Relaxed structures: PuPt5

In PuPt5, every Pu atom was replaced by Y, La or Yb. Each began in the structure of PuPt5, and the atoms and the lattice relaxed within its symmetry.

PuPt5 (R3m), spin-polarized, relaxed in PBEsol (VASP):
{"group": "R3m", "cell": {"a": 5.239, "c": 12.854}, "sites": [["Pt", "3a", 0, 0, 0.3756], ["Pt", "3a", 0, 0, 0.7487], ["Pt", "9b", 0.1671, 0.3342, 0.2083], ["Pu", "3a", 0, 0, 0.001]]}

PuPt5 (started in R3m), spin-polarized, relaxed in r2SCAN (VASP):
{"group": "Cm", "cell": {"a": 9.169, "b": 5.296, "c": 5.302, "beta": 125.22}, "sites": [["Pt", "2a", 0.1244, 0.5, 0.8737], ["Pt", "2a", 0.1253, 0.5, 0.3771], ["Pt", "2a", 0.2548, 0, 0.7632], ["Pt", "4b", 0.3758, 0.2493, 0.3767], ["Pu", "2a", 0.4938, 0.5, 0.9826]]}

YPt5 (Cm), unstable to distortion according to a learned potential, relaxed in PBEsol (VASP) (doubtful: the result may have an error that comes from the set-up or the analysis):
{"group": "Cm", "cell": {"a": 9.073, "b": 5.257, "c": 5.229, "beta": 125.17}, "sites": [["Pt", "2a", 0.2504, 0.5, 0.2475], ["Pt", "2a", 0.36, 0, 0.1281], ["Pt", "2a", 0.3923, 0, 0.6582], ["Pt", "4b", 0.1248, 0.2515, 0.6091], ["Y", "2a", 0.4977, 0.5, 0.9979]]}

YPt5 (Cm), unstable to distortion according to a learned potential, relaxed in r2SCAN (VASP) (doubtful: the result may have an error that comes from the set-up or the analysis):
{"group": "Cm", "cell": {"a": 9.147, "b": 5.296, "c": 5.275, "beta": 125.19}, "sites": [["Pt", "2a", 0.1107, 0.5, 0.8733], ["Pt", "2a", 0.1369, 0.5, 0.4021], ["Pt", "2a", 0.2506, 0, 0.7475], ["Pt", "4b", 0.3751, 0.2485, 0.3627], ["Y", "2a", 0.0016, 0, 0.0017]]}

LaPt5 (R3m), unstable to distortion according to a learned potential, relaxed in PBEsol (VASP):
{"group": "R3m", "cell": {"a": 5.319, "c": 13.028}, "sites": [["La", "3a", 0, 0, 0], ["Pt", "3a", 0, 0, 0.3764], ["Pt", "3a", 0, 0, 0.7477], ["Pt", "9b", 0.1677, 0.3355, 0.2086]]}

YbPt5 (Cm), unstable to distortion according to a learned potential, relaxed in r2SCAN (VASP) (doubtful: the result may have an error that comes from the set-up or the analysis):
{"group": "Cm", "cell": {"a": 9.057, "b": 5.285, "c": 5.214, "beta": 124.85}, "sites": [["Pt", "2a", 0.25, 0.5, 0.2458], ["Pt", "2a", 0.3506, 0, 0.1293], ["Pt", "2a", 0.4038, 0, 0.6816], ["Pt", "4b", 0.1262, 0.2505, 0.5998], ["Yb", "2a", 0.4933, 0.5, 0.9937]]}

YPt5 (Cm), held on the lattice of PuPt5, relaxed in PBEsol (VASP):
{"group": "Cm", "cell": {"a": 9.074, "b": 5.239, "c": 5.245, "beta": 125.22}, "sites": [["Pt", "2a", 0.1084, 0.5, 0.3435], ["Pt", "2a", 0.1395, 0.5, 0.8723], ["Pt", "2a", 0.2496, 0, 0.7514], ["Pt", "4b", 0.3753, 0.2486, 0.3906], ["Y", "2a", 0.0019, 0, 0.0015]]}

YPt5 (Cm), held on the lattice of PuPt5, relaxed in r2SCAN (VASP):
{"group": "Cm", "cell": {"a": 9.169, "b": 5.296, "c": 5.303, "beta": 125.22}, "sites": [["Pt", "2a", 0.112, 0.5, 0.3509], ["Pt", "2a", 0.1355, 0.5, 0.8716], ["Pt", "2a", 0.2511, 0, 0.7543], ["Pt", "4b", 0.3751, 0.2486, 0.3863], ["Y", "2a", 0.0011, 0, 0.0007]]}
